Relaxed structures: Au2In2Sb

Biaxial strain was applied to Au2In2Sb in the (0001) plane. Positive strain is tensile. Indices refer to the conventional cell of the ordered crystal (P-3m1). The atoms and the rest of the lattice relaxed, so that the only stress is the imposed one.

Au2In2Sb (P-3m1), relaxed in vdW-DF3-opt1 (Quantum ESPRESSO):
{"group": "P-3m1", "cell": {"a": 4.476, "c": 6.891}, "sites": [["Au", "2d", "1/3", "2/3", 0.2114], ["In", "2d", "1/3", "2/3", 0.6426], ["Sb", "1a", 0, 0, 0]]}

Au2In2Sb (P-3m1), -2% biaxial strain in the (0001) plane, relaxed in r2SCAN (VASP):
{"group": "P-3m1", "cell": {"a": 4.371, "c": 7.216}, "sites": [["Au", "2d", "1/3", "2/3", 0.2092], ["In", "2d", "1/3", "2/3", 0.6343], ["Sb", "1a", 0, 0, 0]]}

Au2In2Sb (P-3m1), -2% biaxial strain in the (0001) plane, relaxed in PBEsol (VASP):
{"group": "P-3m1", "cell": {"a": 4.378, "c": 7.033}, "sites": [["Au", "2d", "1/3", "2/3", 0.2078], ["In", "2d", "1/3", "2/3", 0.6362], ["Sb", "1a", 0, 0, 0]]}

Au2In2Sb (P-3m1), -2% biaxial strain in the (0001) plane, relaxed in vdW-DF3-opt1 (Quantum ESPRESSO):
{"group": "P-3m1", "cell": {"a": 4.388, "c": 7.125}, "sites": [["Au", "2d", "1/3", "2/3", 0.2079], ["In", "2d", "1/3", "2/3", 0.636], ["Sb", "1a", 0, 0, 0]]}

Au2In2Sb (P-3m1), -1% biaxial strain in the (0001) plane, relaxed in r2SCAN (VASP):
{"group": "P-3m1", "cell": {"a": 4.415, "c": 7.116}, "sites": [["Au", "2d", "1/3", "2/3", 0.2109], ["In", "2d", "1/3", "2/3", 0.6368], ["Sb", "1a", 0, 0, 0]]}

Au2In2Sb (P-3m1), -1% biaxial strain in the (0001) plane, relaxed in PBEsol (VASP):
{"group": "P-3m1", "cell": {"a": 4.422, "c": 6.919}, "sites": [["Au", "2d", "1/3", "2/3", 0.2094], ["In", "2d", "1/3", "2/3", 0.6394], ["Sb", "1a", 0, 0, 0]]}

Au2In2Sb (P-3m1), -1% biaxial strain in the (0001) plane, relaxed in vdW-DF3-opt1 (Quantum ESPRESSO):
{"group": "P-3m1", "cell": {"a": 4.432, "c": 7.01}, "sites": [["Au", "2d", "1/3", "2/3", 0.2094], ["In", "2d", "1/3", "2/3", 0.6391], ["Sb", "1a", 0, 0, 0]]}

Au2In2Sb (P-3m1), +1% biaxial strain in the (0001) plane, relaxed in r2SCAN (VASP) (doubtful):
{"group": "P-3m1", "cell": {"a": 4.505, "c": 6.888}, "sites": [["Au", "2d", "1/3", "2/3", 0.2152], ["In", "2d", "1/3", "2/3", 0.6438], ["Sb", "1a", 0, 0, 0]]}

Au2In2Sb (P-3m1), +1% biaxial strain in the (0001) plane, relaxed in PBEsol (VASP):
{"group": "P-3m1", "cell": {"a": 4.512, "c": 6.698}, "sites": [["Au", "2d", "1/3", "2/3", 0.2123], ["In", "2d", "1/3", "2/3", 0.6472], ["Sb", "1a", 0, 0, 0]]}

Au2In2Sb (P-3m1), +1% biaxial strain in the (0001) plane, relaxed in vdW-DF3-opt1 (Quantum ESPRESSO):
{"group": "P-3m1", "cell": {"a": 4.522, "c": 6.785}, "sites": [["Au", "2d", "1/3", "2/3", 0.2131], ["In", "2d", "1/3", "2/3", 0.6467], ["Sb", "1a", 0, 0, 0]]}

Au2In2Sb (P-3m1), +2% biaxial strain in the (0001) plane, relaxed in r2SCAN (VASP) (doubtful):
{"group": "P-3m1", "cell": {"a": 4.549, "c": 6.795}, "sites": [["Au", "2d", "1/3", "2/3", 0.2171], ["In", "2d", "1/3", "2/3", 0.6478], ["Sb", "1a", 0, 0, 0]]}

Au2In2Sb (P-3m1), +2% biaxial strain in the (0001) plane, relaxed in PBEsol (VASP):
{"group": "P-3m1", "cell": {"a": 4.556, "c": 6.596}, "sites": [["Au", "2d", "1/3", "2/3", 0.2135], ["In", "2d", "1/3", "2/3", 0.6517], ["Sb", "1a", 0, 0, 0]]}

Au2In2Sb (P-3m1), +2% biaxial strain in the (0001) plane, relaxed in vdW-DF3-opt1 (Quantum ESPRESSO):
{"group": "P-3m1", "cell": {"a": 4.567, "c": 6.682}, "sites": [["Au", "2d", "1/3", "2/3", 0.2145], ["In", "2d", "1/3", "2/3", 0.6511], ["Sb", "1a", 0, 0, 0]]}

Au2In2Sb (P-3m1), +2% biaxial strain in the (0001) plane, other dimensions held, relaxed in r2SCAN (VASP) (doubtful):
{"group": "P-3m1", "cell": {"a": 4.549, "c": 7.003}, "sites": [["Au", "2d", "1/3", "2/3", 0.2173], ["In", "2d", "1/3", "2/3", 0.6463], ["Sb", "1a", 0, 0, 0]]}

Au2In2Sb (P-3m1), +2% biaxial strain in the (0001) plane, other dimensions held, relaxed in PBEsol (VASP):
{"group": "P-3m1", "cell": {"a": 4.556, "c": 6.8}, "sites": [["Au", "2d", "1/3", "2/3", 0.2144], ["In", "2d", "1/3", "2/3", 0.6498], ["Sb", "1a", 0, 0, 0]]}

Au2In2Sb (P-3m1), +2% biaxial strain in the (0001) plane, other dimensions held, relaxed in vdW-DF3-opt1 (Quantum ESPRESSO):
{"group": "P-3m1", "cell": {"a": 4.567, "c": 6.887}, "sites": [["Au", "2d", "1/3", "2/3", 0.2146], ["In", "2d", "1/3", "2/3", 0.6491], ["Sb", "1a", 0, 0, 0]]}
